Crystal record: HfTa2Zr3GaBi2 (Amm2)

HfTa2Zr3GaBi2 was built from Hf3Zr3GaBi2 (P-62m) by replacing 66.7% of the Hf by Ta in an ordered pattern.

Method
Structure relaxed by r2SCAN in the program VASP. Also run on that structure: vdW-DF3-opt2 (Quantum ESPRESSO). Relaxed separately: PBEsol (GPAW) and the machine-learned potential MACE-MPA-0.

Computing times, on virtual CPUs of a shared Intel Xeon server
Method | k-points | One run
r2SCAN (VASP) | 5×5×8 | not given
PBEsol (GPAW) | 5×5×8 | 4.8 min on 4 CPUs
vdW-DF3-opt2 (Quantum ESPRESSO) | 5×5×8 | not given
MACE-MPA-0 | n/a | under 1 s on 1 CPU
One run is the wall time to compute the 9-atom cell from scratch, at fixed geometry with those k-points, plus any analysis of its bands, orbitals and charges, which differs between methods.

vdW-DF3-opt2 is a nonlocal van der Waals functional of the third generation, whose exchange and kernel were fitted together to molecular dimers. The density of states is a broadened average over interpolated bands, and can be 20% or more from the value at the Fermi level itself.

Properties
Property | r2SCAN | PBEsol | MACE-MPA-0 | vdW-DF3-opt2
Formation energy (eV/atom) | −0.297 | −0.277 | −0.237 | n/a
Volume per atom (Å³) | 21.44 | 20.92 | 21.27 | n/a
Bulk modulus (GPa) | n/a | n/a | 108 | n/a
Density of states within 0.4 eV of E_F (states/eV per atom) | 0.61 | 0.69 | n/a | 0.69

It has no band gap in r2SCAN, and the states at the Fermi level are mainly Ta d and Zr d.

Stability
At 0 K, MACE-MPA-0 finds no imaginary vibration in a supercell of 18 atoms. Its r2SCAN energy of mixing from Hf3Zr3GaBi2 and Ta3Zr3GaBi2 in the P-62m structure is −5 meV/atom.

Structure
{"space_group": "Amm2 (No. 38)", "abc_angstrom": [3.93, 13.181, 7.449], "angles": [90, 90, 90], "sites": [["Ga", "2b", 0.5, 0, 0.0081], ["Zr", "4e", 0.5, 0.3013, 0.3156], ["Zr", "2b", 0.5, 0, 0.3811], ["Ta", "4d", 0, 0.1211, 0.1063], ["Hf", "2a", 0, 0, 0.7705], ["Bi", "4d", 0, 0.164, 0.4983]]}